Ir2Pt7 (P-31m)

This crystal was modelled from Rh2Pt7 (P-31m) by replacing Rh by Ir.

How was it computed?
The geometry is from PBEsol (our DFT code, 420 eV cutoff) under symmetry constraints. Values from the hybrid HSE06 (our DFT code), the machine-learned potential SevenNet-0 and the hybrid HISS (our DFT code) follow a separate relaxation.

Computing times, on virtual CPUs of a shared AMD EPYC server
Method | k-points | One run
PBEsol (our DFT code) | 7×7×5 | 32 s on 1 CPU
MS-PBEl (VASP) | 7×7×5 | not given
r2SCAN (Quantum ESPRESSO) | 7×7×5 | not given
HSE06 (our DFT code) | 7×7×5 | 40 s on 6 CPUs
HISS (our DFT code) | 7×7×5 | 44 s on 6 CPUs
SevenNet-0 | n/a | under 1 s on 1 CPU
One run is the wall time to compute the 9-atom cell from scratch, at fixed geometry with those k-points, plus any analysis of its bands, orbitals and charges, which differs between methods.

HSE06 tends to make a metal's bands too wide and its moments too large, so a GGA is often nearer to measurement. HISS tends to make a metal's bands too wide and its moments too large, so a GGA is often nearer to measurement. HISS is a doubly range-separated hybrid on PBE, with exact exchange only at middle range. The density of states is a broadened average over interpolated bands, and can be 20% or more from the value at the Fermi level itself.

What does the calculation predict?
Formation energy (eV/atom): PBEsol gives 0.049, HSE06 gives 0.059, SevenNet-0 gives 0.044
Volume per atom (Å³): PBEsol gives 14.81, HSE06 gives 14.86, SevenNet-0 gives 15.49, HISS gives 14.72
Bulk modulus (GPa): PBEsol gives 309, SevenNet-0 gives 258
Density of states at E_F (states/eV per atom): PBEsol gives 1.62, HSE06 gives 1.25, HISS gives 1.16
Shear modulus (GPa): PBEsol gives 99, SevenNet-0 gives 48
Debye temperature from elasticity (K): PBEsol gives 291, SevenNet-0 gives 205
Highest phonon at Γ (cm⁻¹): PBEsol gives 177, SevenNet-0 gives 141

It has no band gap in PBEsol, and the states at the Fermi level are mainly Pt d and Ir d. It has none in HSE06 or HISS either.

What is known of its stability?
At 0 K, PBEsol finds no imaginary vibration at the zone centre. In PBEsol it is unstable against its elements.

Where are the atoms?
The crystal is trigonal (P-31m). Its primitive cell in POSCAR format:
Ir2Pt7
1.0
4.7791 0 0
-2.3895 4.1388 0
0 0 6.7382
Ir Pt
2 7
Direct
0.3333 0.6667 0
0.6667 0.3333 0
0 0 0
0.3347 0 0.3307
0.6653 0 0.6693
0 0.3347 0.3307
0 0.6653 0.6693
0.6653 0.6653 0.3307
0.3347 0.3347 0.6693